Trigonal In4AlP2As3 from first principles

The starting structure is that of InAs (F-43m), with 1/5 of the In replaced by Al and 2/5 of the As replaced by P in one ordered arrangement.

Method
VASP relaxed the cell in PBE, with PBE PAW potentials (Al, P, As, In_d), a 450 eV cutoff, Gaussian smearing of 0.02 eV. That geometry also served for r2SCAN (VASP). A copy was also relaxed with the machine-learned potential PET-OMat-S.

Computing times, on virtual CPUs of a shared server
Method | k-points | One run
PBE (VASP) | 7×7×7 | 5.7 min on 1 CPU
r2SCAN (VASP) | 7×7×7 | 26 min on 2 CPUs
PET-OMat-S | n/a | under 1 s on 1 CPU
One run is the wall time to compute the 10-atom cell from scratch, at fixed geometry with those k-points, plus any analysis of its bands, orbitals and charges, which differs between methods.

The formation energy's elemental references include orthorhombic P.

Structure
{"space_group": "R3m (No. 160, hexagonal axes)", "abc_angstrom": [4.241, 4.241, 52.122], "angles": [90, 90, 120], "sites": [["Al", "3a", 0, 0, 0.4514], ["P", "3a", 0, 0, 0.5996], ["P", "3a", 0, 0, 0.7971], ["As", "3a", 0, 0, 0.001], ["As", "3a", 0, 0, 0.1989], ["As", "3a", 0, 0, 0.4039], ["In", "3a", 0, 0, 0.6491], ["In", "3a", 0, 0, 0.2501], ["In", "3a", 0, 0, 0.8469], ["In", "3a", 0, 0, 0.0521]]}

Properties
Method | Band gap (eV) | Formation energy (eV/atom) | Volume per atom (Å³) | Bulk modulus (GPa)
PBE | 0.05 | −0.266 | 27.06 | 55
PET-OMat-S | n/a | −0.262 | 27.08 | 54
r2SCAN | 0.49 | n/a | n/a | n/a

The PBE gap is so narrow that the bands may be crossed or inverted.

Stability
At 0 K, PBE finds no imaginary vibration at the zone centre.